Trigonal Hf2AlC3 from first principles

Hf2AlC3 was modelled from Hf2ZrC3 (P-3m1; itself made from HfC by substitution) by replacing Zr by Al.

How was it computed?
PBEsol: plane-wave DFT (VASP), gave the structure
SevenNet-l3i5: machine-learned potential, relaxed for itself

Computing times, on virtual CPUs of a shared server
Method | k-points | One run
PBEsol (VASP) | 13×13×5 | 1.8 min on 1 CPU
SevenNet-l3i5 | n/a | under 1 s on 1 CPU
One run is the wall time to compute the 6-atom cell from scratch, at fixed geometry with those k-points, plus any analysis of its bands, orbitals and charges, which differs between methods.

The density of states is a broadened average over interpolated bands, and can be 20% or more from the value at the Fermi level itself. The formation energy's elemental references include diamond-cubic C.

What does the calculation predict?
Property | Method and value
Formation energy (eV/atom) | PBEsol gives −0.434, SevenNet-l3i5 gives −0.434
Volume per atom (Å³) | PBEsol gives 11.47, SevenNet-l3i5 gives 11.87
Bulk modulus (GPa) | SevenNet-l3i5 gives 192
Density of states at E_F (states/eV per atom) | PBEsol gives 0.45

It has no band gap in PBEsol, and the states at the Fermi level are mainly C p.

What is known of its stability?
At 0 K, SevenNet-l3i5 finds no imaginary vibration in a supercell of 24 atoms.

Where are the atoms?
data_Hf2AlC3
_symmetry_space_group_name_H-M 'P-3m1'
_symmetry_Int_Tables_number 164
_cell_length_a 3.222
_cell_length_b 3.222
_cell_length_c 7.655
_cell_angle_alpha 90
_cell_angle_beta 90
_cell_angle_gamma 120
loop_
_atom_site_label
_atom_site_fract_x
_atom_site_fract_y
_atom_site_fract_z
C1 0.3333 0.6667 0.1578
C2 0 0 0.5
Al1 0 0 0
Hf1 0.6667 0.3333 0.3212